GeZr4O10 (I4/mmm)

This crystal was modelled from HfZr4O10 (I4/mmm; itself made from ZrO2 by substitution) by replacing Hf by Ge.

The geometry is from PBEsol (VASP, 520 eV cutoff) under symmetry constraints. Single-point runs followed with r2SCAN+rVV10 (VASP). Values from the machine-learned potential MACE-MPA-0 follow a separate relaxation.

Computing times, on virtual CPUs of a shared server
Method | k-points | One run
PBEsol (VASP) | 7×7×7 | 2.5 min on 2 CPUs
r2SCAN+rVV10 (VASP) | 7×7×7 | 9.2 min on 2 CPUs
MACE-MPA-0 | n/a | under 1 s on 1 CPU
One run is the wall time to compute the 15-atom cell from scratch, at fixed geometry with those k-points, plus any analysis of its bands, orbitals and charges, which differs between methods.

A machine-learned potential finds that this structure, once disturbed, distorts and gains at least 95 meV per atom.

data_GeZr4O10
_symmetry_space_group_name_H-M 'I4/mmm'
_symmetry_Int_Tables_number 139
_cell_length_a 3.551
_cell_length_b 3.551
_cell_length_c 25.13
_cell_angle_alpha 90
_cell_angle_beta 90
_cell_angle_gamma 90
loop_
_atom_site_label
_atom_site_fract_x
_atom_site_fract_y
_atom_site_fract_z
O1 0 0.5 0.1489
O2 0 0.5 0.0474
O3 0 0.5 0.25
Zr1 0 0 0.3006
Zr2 0 0 0.0983
Ge1 0 0 0.5

Zr has 8 O at 2.18 to 2.19 Å; Ge has 8 O at 2.14 Å.

Property | Method and value
Band gap (eV) | PBEsol gives 0.19, r2SCAN+rVV10 gives 0.51
Formation energy (eV/atom) | PBEsol gives −3.000, MACE-MPA-0 gives −2.975
Volume per atom (Å³) | PBEsol gives 10.57, MACE-MPA-0 gives 11.13

At 0 K, MACE-MPA-0 finds it unstable, with imaginary vibration at the zone centre (down to 221i cm⁻¹).